Ta2CSi (Pmmn)

This crystal was derived from Zr2CSi (Pmn21; itself made from TiSi by substitution) by replacing Zr by Ta.

Method
Structure relaxed by r2SCAN in our DFT code. Relaxed separately: PBE (our DFT code) and the machine-learned potential PET-MAD-S 1.6.

Computing times, on virtual CPUs of a shared Intel Xeon (Granite Rapids) server
Method | k-points | One run
r2SCAN (our DFT code) | 10×5×7 | 86 s on 1 CPU
r2SCAN (VASP) | 10×5×7 | not given
PBE (our DFT code) | 10×5×7 | 43 s on 1 CPU
r2SCAN+SOC (our DFT code) | 10×5×7 | 8.8 min on 1 CPU
PET-MAD-S 1.6 | n/a | under 1 s on 1 CPU
One run is the wall time to compute the 8-atom cell from scratch, at fixed geometry with those k-points, plus any analysis of its bands, orbitals and charges, which differs between methods.

A machine-learned potential finds that this structure, once disturbed, distorts and gains at least 158 meV per atom. The density of states is a broadened average over interpolated bands, and can be 20% or more from the value at the Fermi level itself. The formation energy's elemental references include diamond-cubic C.

Structure
The crystal is orthorhombic (Pmmn). Its primitive cell in fractional coordinates:
a, b, c = 3.083, 7.61, 4.785 Å; α, β, γ = 90°, 90°, 90°
C 0 0.0909 0.75
C 0.5 0.9091 0.25
Si 0.5 0.4207 0.25
Si 0 0.5793 0.75
Ta 0 0.1061 0.25
Ta 0.5 0.2795 0.75
Ta 0.5 0.8939 0.75
Ta 0 0.7205 0.25

Stability
At 0 K, PET-MAD-S 1.6 finds it unstable, with imaginary vibration at the zone centre (down to 90i cm⁻¹).

Properties
Property | Method and value
Formation energy (eV/atom) | r2SCAN gives −0.343, PBE gives −0.336, PET-MAD-S 1.6 gives −0.441
Volume per atom (Å³) | r2SCAN gives 14.03, PBE gives 14.18, PET-MAD-S 1.6 gives 13.81
Density of states at E_F (states/eV per atom) | r2SCAN gives 0.47, PBE gives 0.53

It has no band gap in r2SCAN, and the states at the Fermi level are mainly Ta d.